Relaxed structures: LaNiBN

One point defect at a time was put into LaNiBN: B-on-Ni antisite; La vacancy. The perfect cell has 32 atoms. Its lattice was held, and the atoms relaxed.

A neutral B-on-Ni antisite in LaNiBN (P4/nmm), 32-atom cell, relaxed in PBE (VASP):
{"group": "I-4m2", "cell": {"a": 7.491, "c": 14.943}, "sites": [["B", "2c", 0, 0.5, 0.25], ["B", "8i", 0, 0.247, 0.82], ["B", "8i", 0, 0.2718, 0.3177], ["La", "8i", 0, 0.2468, 0.5895], ["La", "8i", 0, 0.2545, 0.0915], ["N", "8i", 0, 0.251, 0.9171], ["N", "8i", 0, 0.2532, 0.4166], ["Ni", "2d", 0, 0.5, 0.75], ["Ni", "4e", 0, 0, 0.2497], ["Ni", "8h", 0.247, 0.253, 0.75]]}

A neutral La vacancy in LaNiBN (P4/nmm), 32-atom cell, relaxed in PBE (VASP):
{"group": "I4mm", "cell": {"a": 7.491, "c": 14.943}, "sites": [["B", "2a", 0, 0, 0.3253], ["B", "2a", 0, 0, 0.8096], ["B", "4b", 0, 0.5, 0.3209], ["B", "8c", 0.2483, 0.2483, 0.1786], ["La", "2a", 0, 0, 0.5897], ["La", "4b", 0, 0.5, 0.0898], ["La", "8c", 0.2471, 0.2471, 0.914], ["N", "2a", 0, 0, 0.4219], ["N", "2a", 0, 0, 0.9042], ["N", "4b", 0, 0.5, 0.4184], ["N", "8c", 0.2442, 0.2442, 0.5842], ["Ni", "8d", 0, 0.2458, 0.2499], ["Ni", "8d", 0, 0.2548, 0.749]]}
